Relaxed structures: PtNiCu2Al4

Biaxial strain was applied to PtNiCu2Al4 in the (001) plane. Positive strain is tensile. Indices refer to the conventional cell of the ordered crystal (Pmmm). On the tetragonal axes of the simpler crystal in which Ni and Cu aren't told apart, (001) is of the type {100}. The atoms and the rest of the lattice relaxed, so that the only stress is the imposed one.

PtNiCu2Al4 (Pmmm), -1% biaxial strain in the (001) plane, relaxed in PBE (VASP):
{"group": "Pmmm", "cell": {"a": 2.974, "b": 5.867, "c": 6.103}, "sites": [["Al", "4u", 0, 0.2479, 0.2618], ["Cu", "1f", 0.5, 0.5, 0], ["Cu", "1h", 0.5, 0.5, 0.5], ["Ni", "1d", 0.5, 0, 0.5], ["Pt", "1b", 0.5, 0, 0]]}

PtNiCu2Al4 (Pmmm), -2% biaxial strain in the (001) plane, relaxed in PBE (VASP):
{"group": "Pmmm", "cell": {"a": 2.944, "b": 5.808, "c": 6.202}, "sites": [["Al", "4u", 0, 0.2478, 0.2624], ["Cu", "1f", 0.5, 0.5, 0], ["Cu", "1h", 0.5, 0.5, 0.5], ["Ni", "1d", 0.5, 0, 0.5], ["Pt", "1b", 0.5, 0, 0]]}

PtNiCu2Al4 (Pmmm), -3% biaxial strain in the (001) plane, relaxed in PBE (VASP):
{"group": "Pmmm", "cell": {"a": 2.914, "b": 5.749, "c": 6.339}, "sites": [["Al", "4u", 0, 0.2475, 0.2628], ["Cu", "1f", 0.5, 0.5, 0], ["Cu", "1h", 0.5, 0.5, 0.5], ["Ni", "1d", 0.5, 0, 0.5], ["Pt", "1b", 0.5, 0, 0]]}

PtNiCu2Al4 (Pmmm), -3% biaxial strain in the (001) plane, other dimensions held, relaxed in PBE (VASP):
{"group": "Pmmm", "cell": {"a": 2.914, "b": 5.749, "c": 6.023}, "sites": [["Al", "4u", 0, 0.2495, 0.2624], ["Cu", "1f", 0.5, 0.5, 0], ["Cu", "1h", 0.5, 0.5, 0.5], ["Ni", "1d", 0.5, 0, 0.5], ["Pt", "1b", 0.5, 0, 0]]}
